Relaxed structures: Cr2VO4

One point defect at a time was put into Cr2VO4: O vacancy; V vacancy. The perfect cell has 28 atoms. Its lattice was held, and the atoms relaxed.

Cr2VO4 (Fd-3m), spin-polarized, relaxed in PBEsol (VASP):
{"group": "Fd-3m", "origin": 2, "cell": {"a": 8.351}, "sites": [["Cr", "16d", 0, 0, 0.5], ["O", "32e", 0.0095, 0.0095, 0.7405], ["V", "8a", 0.125, 0.125, 0.125]]}

A neutral O vacancy in Cr2VO4 (Fd-3m), 28-atom cell, spin-polarized, relaxed in PBEsol (VASP):
27
Lattice="0 4.1757 -4.1757 0 4.1757 4.1757 8.3514 0 0" pbc="T T T"
O 5.287 3.074 -3.035
V 2.124 2.139 -2.037
O 1.153 5.269 -1.162
O 5.287 1.14 -1.102
O 7.241 3.05 -1.125
Cr 3.146 5.238 -1.078
Cr 5.234 3.141 -1.035
O 3.239 3.236 -0.94
O 5.146 5.143 -0.932
V 0.025 4.166 -0.01
V 4.095 0.076 0.076
O 0.964 7.357 0.944
Cr 1.107 1.015 1.015
O 7.37 0.965 0.965
O 5.146 3.243 0.967
O 3.191 5.172 0.997
Cr 7.297 7.306 1.029
O 1.153 3.013 1.093
Cr 3.146 3.098 1.062
Cr 5.194 5.246 1.07
O 7.222 5.289 1.114
V 6.189 2.055 2.055
O 3.052 3.043 3.043
Cr 1.045 3.106 3.106
Cr 7.297 5.205 3.131
O 7.375 3.187 3.187
O 0.964 5.12 3.181

A neutral V vacancy in Cr2VO4 (Fd-3m), 28-atom cell, spin-polarized, relaxed in PBEsol (VASP):
{"group": "P-4m2", "cell": {"a": 5.905, "c": 8.351}, "sites": [["Cr", "4j", 0, 0.258, 0.3737], ["Cr", "4k", 0.2503, 0.5, 0.1281], ["O", "4j", 0, 0.2311, 0.6146], ["O", "4j", 0, 0.2669, 0.1298], ["O", "4k", 0.2151, 0.5, 0.3542], ["O", "4k", 0.266, 0.5, 0.882], ["V", "1a", 0, 0, 0], ["V", "2g", 0, 0.5, 0.7434]]}
